Relaxed structures: Ge3Si3N8

In Ge3Si3N8, every Si atom was replaced by Sn or Hf. Each began in the structure of Ge3Si3N8, and the atoms and the lattice relaxed within its symmetry.

Ge3Hf3N8 (C2), relaxed in PBEsol (VASP):
{"group": "C2", "cell": {"a": 9.493, "b": 7.529, "c": 6.652, "beta": 133.66}, "sites": [["Ge", "2a", 0, 0.911, 0], ["Ge", "4c", 0.2358, 0.2466, 0.1025], ["Hf", "2b", 0, 0.0551, 0.5], ["Hf", "4c", 0.0598, 0.5012, 0.3072], ["N", "4c", 0.0157, 0.2368, 0.7344], ["N", "4c", 0.0179, 0.7805, 0.7759], ["N", "4c", 0.207, 0.4704, 0.1917], ["N", "4c", 0.2481, 0.5314, 0.7454]]}
